Relaxed structures: Ni

The crystal structure of Ni was changed from fcc to P6/mmm, hcp or bcc. The composition was held, and the atoms and the lattice relaxed within each structure's symmetry.

Ni (P6/mmm), spin-polarized, unstable to distortion according to a learned potential, relaxed in PBEsol (Quantum ESPRESSO):
{"group": "P6/mmm", "cell": {"a": 3.927, "c": 2.38}, "sites": [["Ni", "1a", 0, 0, 0], ["Ni", "2d", "1/3", "2/3", 0.5]]}
